Relaxed structures: BaMoO4

In BaMoO4, every O atom was replaced by S or Se. Each began in the structure of BaMoO4, and the atoms and the lattice relaxed within its symmetry.

BaMoS4 (I41/a), relaxed in r2SCAN (VASP):
{"group": "I4_1/a", "origin": 2, "cell": {"a": 6.484, "c": 16.335}, "sites": [["Ba", "4a", 0, 0.25, 0.125], ["Mo", "4b", 0, 0.25, 0.625], ["S", "16f", 0.108, 0.4948, 0.2986]]}

BaMoSe4 (I41/a), unstable to distortion according to a learned potential, relaxed in r2SCAN (VASP):
{"group": "I4_1/a", "origin": 2, "cell": {"a": 6.742, "c": 17.147}, "sites": [["Ba", "4b", 0, 0.25, 0.625], ["Mo", "4a", 0, 0.25, 0.125], ["Se", "16f", 0.1106, 0.4911, 0.7976]]}
